Relaxed structures: CuGaI4

Biaxial strain was applied to CuGaI4 in the (001) plane. Positive strain is tensile. The atoms and the rest of the lattice relaxed, so that the only stress is the imposed one.

CuGaI4 (I-4), +0.75% biaxial strain in the (001) plane, relaxed in PBEsol (VASP):
{"group": "I-4", "cell": {"a": 6.172, "c": 11.265}, "sites": [["Cu", "2b", 0, 0, 0.5], ["Ga", "2c", 0, 0.5, 0.25], ["I", "8g", 0.2438, 0.7441, 0.3791]]}

CuGaI4 (I-4), +0.75% biaxial strain in the (001) plane, relaxed in PBE (CP2K):
{"group": "I-4", "cell": {"a": 6.653, "c": 11.463}, "sites": [["Cu", "2b", 0, 0, 0.5], ["Ga", "2c", 0, 0.5, 0.25], ["I", "8g", 0.2207, 0.7428, 0.378]]}

CuGaI4 (I-4), +1.5% biaxial strain in the (001) plane, relaxed in PBEsol (VASP):
{"group": "I-4", "cell": {"a": 6.218, "c": 11.193}, "sites": [["Cu", "2b", 0, 0, 0.5], ["Ga", "2c", 0, 0.5, 0.25], ["I", "8g", 0.2415, 0.744, 0.3792]]}

CuGaI4 (I-4), +1.5% biaxial strain in the (001) plane, relaxed in PBE (CP2K):
{"group": "I-4", "cell": {"a": 6.702, "c": 11.398}, "sites": [["Cu", "2b", 0, 0, 0.5], ["Ga", "2c", 0, 0.5, 0.25], ["I", "8g", 0.2182, 0.7428, 0.3782]]}

CuGaI4 (I-4), +2.25% biaxial strain in the (001) plane, relaxed in PBEsol (VASP):
{"group": "I-4", "cell": {"a": 6.264, "c": 11.122}, "sites": [["Cu", "2b", 0, 0, 0.5], ["Ga", "2c", 0, 0.5, 0.25], ["I", "8g", 0.2392, 0.7439, 0.3794]]}

CuGaI4 (I-4), +2.25% biaxial strain in the (001) plane, relaxed in PBE (CP2K):
{"group": "I-4", "cell": {"a": 6.752, "c": 11.335}, "sites": [["Cu", "2b", 0, 0, 0.5], ["Ga", "2c", 0, 0.5, 0.25], ["I", "8g", 0.2157, 0.7427, 0.3783]]}

CuGaI4 (I-4), +2.25% biaxial strain in the (001) plane, other dimensions held, relaxed in PBEsol (VASP):
{"group": "I-4", "cell": {"a": 6.264, "c": 11.338}, "sites": [["Cu", "2b", 0, 0, 0.5], ["Ga", "2c", 0, 0.5, 0.25], ["I", "8g", 0.2363, 0.7442, 0.379]]}

CuGaI4 (I-4), +2.25% biaxial strain in the (001) plane, other dimensions held, relaxed in PBE (CP2K):
{"group": "I-4", "cell": {"a": 6.752, "c": 11.526}, "sites": [["Cu", "2b", 0, 0, 0.5], ["Ga", "2c", 0, 0.5, 0.25], ["I", "8g", 0.2132, 0.7432, 0.3779]]}
